Orthorhombic Mg2La3Ga from first principles

This crystal was built from Mg2La3In (Cmmm) by replacing In by Ga.

Method
Structure relaxed by r2SCAN in our DFT code. Relaxed separately: PBEsol (our DFT code).

Computing times, on virtual CPUs of a shared AMD EPYC server
Method | k-points | One run
r2SCAN (our DFT code) | 7×7×10 | 55 s on 1 CPU
PBEsol (our DFT code) | 7×7×10 | 48 s on 1 CPU
HSE06 (our DFT code) | 6×6×8 | 2.1 min on 6 CPUs
HISS (our DFT code) | 6×6×8 | 2.2 min on 6 CPUs
One run is the wall time to compute the 6-atom cell from scratch, at fixed geometry with those k-points, plus any analysis of its bands, orbitals and charges, which differs between methods.

The plasma energy is the unscreened one, from the bands' slopes on the Fermi surface, which was sampled on a fine grid of its own, and not on the k-mesh. It is not the plasmon's energy, which is shifted by transitions between bands. Among metals that have been measured, Drude fits to optical data mostly come within 10% of such values for simple and noble metals. They are up to about 40% lower for transition metals and their compounds, and lower still for strongly correlated ones. The mean over directions is a root mean square. The resistivity is only the part that phonons cause in a perfect, ordered crystal, by the Boltzmann equation with harmonic phonons and no thermal expansion. In tests, half of 74 compounds measured 1.1 to 2 times r2SCAN's value, or 1.2 to 2.1 times PBEsol's, in part from their defects. A quarter measured more, carbides often several times as much, and a few about a third less than was computed. With a mean free path under about 3 nm a real metal's resistivity begins to saturate. That is left out, and may be why PBEsol puts titanium's and vanadium's about 25% high. Vanadium's is 60% high in r2SCAN, which makes its coupling too strong. The mean over directions is the inverse of the mean conductivity, and is near a polycrystal's value.

Structure
The crystal is orthorhombic, Cmmm (No. 65), with a = 5.518 Å, b = 16.739 Å, c = 3.869 Å. Its sites are Mg 4j (0, 0.1789, 1/2); Ga 2c (0, 1/2, 1/2); La 2a (0, 0, 0), 4i (0, 0.3471, 0).

Stability
At 0 K, r2SCAN finds no imaginary vibration in a supercell of 72 atoms.

Properties
Property | r2SCAN | PBEsol
Formation energy (eV/atom) | −0.297 | −0.251
Volume per atom (Å³) | 29.78 | 28.23
Resistivity from phonons at 300 K (mean over directions), in μΩ cm | 158 | 126
Drude plasma energy (mean over directions), in eV | 2.50 | 2.72

It has no band gap in r2SCAN, and the states at the Fermi level are mainly La d. It has none in HSE06 or HISS either. rSCAN in the program GPAW has no result, as it didn't converge within the allowed steps.